Tetragonal Ru4Ni3PtAl8 from first principles

This crystal was built from RuPtAl2 (P4/mmm) by replacing 75% of the Pt by Ni in an ordered pattern.

Structure relaxed by r2SCAN in the program VASP. Relaxed separately: PBEsol (VASP) and the machine-learned potential SevenNet-l3i5.

Computing times, on virtual CPUs of a shared Intel Xeon server
Method | k-points | One run
r2SCAN (VASP) | 6×6×6 | not given
r2SCAN (GPAW) | 6×6×6 | 6.6 min on 8 CPUs
PBEsol (VASP) | 6×6×6 | not given
r2SCAN-L (VASP) | 6×6×6 | not given
SevenNet-l3i5 | n/a | 1.9 s on 1 CPU
One run is the wall time to compute the 16-atom cell from scratch, at fixed geometry with those k-points, plus any analysis of its bands, orbitals and charges, which differs between methods.

The properties listed below are for a state with no moment on Ni. The density of states is a broadened average over interpolated bands, and can be 20% or more from the value at the Fermi level itself.

Tetragonal, I4/mmm (No. 139), with a = 8.221 Å, c = 6.050 Å
Al 16n (0, 0.254, 0.255)
Ru 8h (0.250, 0.250, 0)
Ni 4c (0, 1/2, 0), 2b (0, 0, 1/2)
Pt 2a (0, 0, 0)

At 0 K, SevenNet-l3i5 finds no imaginary vibration at the zone centre.

Property | Method and value
Formation energy (eV/atom) | r2SCAN gives −0.851, PBEsol gives −0.780, SevenNet-l3i5 gives −0.791
Volume per atom (Å³) | r2SCAN gives 12.78, PBEsol gives 12.73, SevenNet-l3i5 gives 13.15
Bulk modulus (GPa) | SevenNet-l3i5 gives 187
Density of states within 0.4 eV of E_F (states/eV per atom) | r2SCAN gives 0.23, PBEsol gives 0.26

It has no band gap in r2SCAN, and the states at the Fermi level are mainly Ru d and Ni d.